Relaxed structures: BaZrO3

The amount of Gd in BaZrO3 was varied, by putting it in place of one Ba atom in cells of 40 and 20 atoms. In each cell the atoms and the lattice relaxed.

BaZrO3 (Pm-3m), relaxed in r2SCAN-L (VASP):
{"group": "Pm-3m", "cell": {"a": 4.206}, "sites": [["Ba", "1a", 0, 0, 0], ["O", "3c", 0, 0.5, 0.5], ["Zr", "1b", 0.5, 0.5, 0.5]]}

Gd substituting for Ba in BaZrO3 (Pm-3m), 12.5% Gd, spin-polarized, relaxed in PBEsol (our DFT code):
40
Lattice="8.3092 0 0 0 8.3665 0.0078 0 0.0078 8.3138" pbc="T T T"
O 2.347 2.053 0.002
O 5.968 2.053 0.002
Ba 4.157 4.099 0.037
Ba 0.003 4.152 0.016
Ba 4.157 8.36 0.024
O 0.003 1.94 1.795
O 4.157 6.192 1.795
O 1.997 4.193 2.004
O 6.317 4.193 2.004
Zr 2.062 2.072 2.055
Zr 6.253 2.072 2.055
Zr 2.065 6.298 2.06
Zr 6.25 6.298 2.06
O 2.209 0.002 2.188
O 6.106 0.002 2.188
O 4.157 2.179 2.306
O 0.003 6.331 2.363
Ba 0.003 0.035 4.068
Ba 4.157 0.019 4.124
Ba 0.003 4.24 4.124
Ba 4.157 4.164 4.111
O 1.823 2.158 4.168
O 6.492 2.158 4.168
O 2.305 6.228 4.167
O 6.01 6.228 4.167
O 4.157 2.087 6.009
O 0.003 6.408 6.067
Zr 2.075 2.09 6.241
Zr 6.24 2.09 6.241
Zr 2.097 6.262 6.225
Zr 6.218 6.262 6.225
O 2.003 4.19 6.323
O 6.312 4.19 6.323
O 2.005 8.367 6.269
O 6.31 8.367 6.269
O 4.157 6.266 6.525
O 0.003 1.918 6.611
Gd 0.003 8.184 7.847
O 1.689 6.493 8.313
O 6.625 6.493 8.313

Gd substituting for Ba in BaZrO3 (Pm-3m), 12.5% Gd, spin-polarized, relaxed in r2SCAN (our DFT code):
40
Lattice="8.3714 0 0 0 8.4115 0.0147 0 0.0147 8.3832" pbc="T T T"
Ba 4.189 0.008 0.013
O 2.29 2.072 0.012
O 6.087 2.072 0.012
Ba 4.189 4.129 0.049
Ba 0.003 4.164 0.027
O 4.189 6.282 1.84
O 0.003 2.076 1.947
O 2.068 4.228 2.034
O 6.309 4.228 2.034
Zr 2.08 2.091 2.08
Zr 6.297 2.091 2.08
Zr 2.077 6.339 2.077
Zr 6.3 6.339 2.077
O 2.167 0.011 2.187
O 6.21 0.011 2.187
O 4.189 2.157 2.277
O 0.003 6.33 2.354
Ba 0.003 0.036 4.086
Ba 0.003 4.234 4.144
Ba 4.189 4.181 4.139
Ba 4.189 0.029 4.151
O 1.913 2.159 4.217
O 6.464 2.159 4.217
O 2.293 6.28 4.205
O 6.084 6.28 4.205
O 4.189 2.097 6.138
O 0.003 6.467 6.154
Zr 2.092 2.102 6.302
Zr 6.285 2.102 6.302
Zr 2.119 6.29 6.27
Zr 6.259 6.29 6.27
O 2.022 8.408 6.347
O 6.355 8.408 6.347
O 2.009 4.214 6.364
O 6.368 4.214 6.364
O 4.189 6.293 6.547
O 0.003 1.904 6.613
Gd 0.003 8.193 7.863
O 1.722 6.519 8.38
O 6.655 6.519 8.38

Gd substituting for Ba in BaZrO3 (Pm-3m), 25% Gd, spin-polarized, relaxed in PBEsol (our DFT code):
{"group": "I4mm", "cell": {"a": 8.289, "c": 8.28}, "sites": [["Ba", "2a", 0, 0, 0.5078], ["Ba", "4b", 0, 0.5, 0.4969], ["Gd", "2a", 0, 0, 0.0706], ["O", "8c", 0.2057, 0.2057, 0.9995], ["O", "8d", 0, 0.2421, 0.2747], ["O", "8d", 0, 0.2583, 0.7092], ["Zr", "8c", 0.2462, 0.2462, 0.7536]]}

Gd substituting for Ba in BaZrO3 (Pm-3m), 25% Gd, spin-polarized, relaxed in r2SCAN (our DFT code):
{"group": "I4mm", "cell": {"a": 8.334, "c": 8.347}, "sites": [["Ba", "2a", 0, 0, 0.5082], ["Ba", "4b", 0, 0.5, 0.4964], ["Gd", "2a", 0, 0, 0.0714], ["O", "8c", 0.2059, 0.2059, 0.9993], ["O", "8d", 0, 0.2409, 0.273], ["O", "8d", 0, 0.2583, 0.7111], ["Zr", "8c", 0.246, 0.246, 0.7535]]}
